Computed properties of ScGaAlN3 (Imm2)

This crystal was built from ScInAlN3 (Imm2; itself made from ScN by substitution) by replacing In by Ga.

Structure relaxed by PBE in the program VASP. Also run on that structure: r2SCAN+rVV10 (VASP). Relaxed separately: the machine-learned potential MACE-MPA-0.

Computing times, on virtual CPUs of a shared server
Method | k-points | One run
PBE (VASP) | 9×9×9 | 1.9 min on 1 CPU
r2SCAN+rVV10 (VASP) | 9×9×9 | 3.5 min on 2 CPUs
MACE-MPA-0 | n/a | under 1 s on 1 CPU
One run is the wall time to compute the 6-atom cell from scratch, at fixed geometry with those k-points, plus any analysis of its bands, orbitals and charges, which differs between methods.

A machine-learned potential finds that this structure, once disturbed, distorts and gains at least 5 meV per atom.

Property | Method and value
Band gap (eV) | PBE gives 1.64, r2SCAN+rVV10 gives 2.09
Formation energy (eV/atom) | PBE gives −0.965, MACE-MPA-0 gives −1.017
Volume per atom (Å³) | PBE gives 10.00, MACE-MPA-0 gives 9.99
Bulk modulus (GPa) | MACE-MPA-0 gives 214
Harmonic-mean electron mass (m_e) | PBE gives 0.507
Harmonic-mean hole mass (m_e) | PBE gives 0.48

In PBE the gap is indirect; the valence edge is mainly N p; the conduction edge is mainly Sc d.

At 0 K, MACE-MPA-0 finds it unstable, with imaginary vibration in a supercell of 48 atoms (down to 29i cm⁻¹).

The crystal is orthorhombic (Imm2). Its primitive cell in JSON:
{"lattice_angstrom": [[-3.0266, 0.0, 0.0], [0.0, 4.3874, 0.0], [-1.5133, -2.1937, -4.5194]], "species": ["N", "N", "N", "Al", "Sc", "Ga"], "fractional": [[0.3199, 0.1801, 0.3602], [0.6746, 0.8254, 0.6508], [0.0092, 0.4908, 0.9816], [0.6673, 0.3327, 0.6654], [0.9982, 0.0018, 0.0036], [0.3308, 0.6692, 0.3384]]}